Relaxed structures: Sm6O6TeS2

In Sm6O6TeS2, every Sm atom was replaced by Y or Er. Each began in the structure of Sm6O6TeS2, and the atoms and the lattice relaxed within its symmetry.

Y6O6TeS2 (P-31m), held on the lattice of Sm6O6TeS2, relaxed in PBEsol (VASP):
{"group": "P-31m", "cell": {"a": 6.722, "c": 6.86}, "sites": [["O", "6k", 0, 0.3341, 0.6242], ["S", "2c", "1/3", "2/3", 0], ["Te", "1a", 0, 0, 0], ["Y", "6k", 0, 0.3408, 0.2934]]}
